Computed properties of GePdO2 (P4/mmm)

This crystal was modelled from PbPdO2 (Imma) by replacing Pb by Ba, then replacing Ba by Ge.

Method
Structure relaxed by PBEsol in the program VASP. Relaxed separately: the machine-learned potential MACE-MPA-0.

Computing times, on virtual CPUs of a shared server
Method | k-points | One run
PBEsol (VASP) | 9×9×10 | 86 s on 1 CPU
MACE-MPA-0 | n/a | under 1 s on 1 CPU
One run is the wall time to compute the 4-atom cell from scratch, at fixed geometry with those k-points, plus any analysis of its bands, orbitals and charges, which differs between methods.

The cell's proportions changed by 22% as it relaxed. A machine-learned potential finds that this structure, once disturbed, distorts and gains at least 305 meV per atom. The density of states is a broadened average over interpolated bands, and can be 20% or more from the value at the Fermi level itself. The Fermi velocity is from interpolated bands, which at times puts it 10 to 20% too low.

Structure
{"space_group": "P4/mmm (No. 123)", "abc_angstrom": [4.009, 4.009, 3.002], "angles": [90, 90, 90], "sites": [["O", "2f", 0, 0.5, 0], ["Pd", "1c", 0.5, 0.5, 0], ["Ge", "1b", 0, 0, 0.5]]}

Properties
Property | PBEsol | MACE-MPA-0
Formation energy (eV/atom) | −0.444 | −0.481
Volume per atom (Å³) | 12.06 | 12.39
Bulk modulus (GPa) | 144 | n/a
Density of states at E_F (states/eV per atom) | 0.42 | n/a
Shear modulus (GPa) | 29 | n/a
Highest phonon at Γ (cm⁻¹) | 619 | 550
Mean Fermi velocity (10⁵ m/s) | 4.0 | n/a

It has no band gap in PBEsol, and the states at the Fermi level are mainly Pd d and O p.

Stability
At 0 K, PBEsol finds it unstable, with imaginary vibration at the zone centre (down to 300i cm⁻¹).